Relaxed structures: Mg3FeF8

Shear strain was applied to Mg3FeF8 between [010] and [100]. The strain is the decrease of the right angle between them, in hundredths of a radian. Indices refer to the conventional cell of the ordered crystal (Cmmm). On the tetragonal axes of the simpler crystal in which Mg and Fe aren't told apart, [010] is of the type <110> and [100] is of the type <110>. Only the atoms relaxed in the strained cells.

Mg3FeF8 (Cmmm), +1.8% shear strain between [010] and [100], spin-polarized, relaxed in PBEsol (GPAW):
{"group": "P2/m", "cell": {"a": 4.618, "b": 6.238, "c": 4.702, "beta": 90.14}, "sites": [["F", "2m", 0.1999, 0, 0.1938], ["F", "2n", 0.1965, 0.5, 0.1899], ["F", "4o", 0.2969, 0.2396, 0.6973], ["Fe", "1h", 0.5, 0.5, 0.5], ["Mg", "1g", 0.5, 0, 0.5], ["Mg", "2i", 0, 0.2459, 0]]}

Mg3FeF8 (Cmmm), +3.6% shear strain between [010] and [100], spin-polarized, relaxed in PBEsol (GPAW):
{"group": "P2/m", "cell": {"a": 4.576, "b": 6.238, "c": 4.744, "beta": 90.14}, "sites": [["F", "2m", 0.202, 0, 0.1919], ["F", "2n", 0.1989, 0.5, 0.1877], ["F", "4o", 0.295, 0.2397, 0.6954], ["Fe", "1h", 0.5, 0.5, 0.5], ["Mg", "1g", 0.5, 0, 0.5], ["Mg", "2i", 0, 0.2459, 0]]}

Mg3FeF8 (Cmmm), +5.4% shear strain between [010] and [100], spin-polarized, relaxed in PBEsol (GPAW):
{"group": "P2/m", "cell": {"a": 4.534, "b": 6.238, "c": 4.786, "beta": 90.14}, "sites": [["F", "2m", 0.2039, 0, 0.1902], ["F", "2n", 0.2012, 0.5, 0.1857], ["F", "4o", 0.2932, 0.2397, 0.6939], ["Fe", "1h", 0.5, 0.5, 0.5], ["Mg", "1g", 0.5, 0, 0.5], ["Mg", "2i", 0, 0.2459, 0]]}
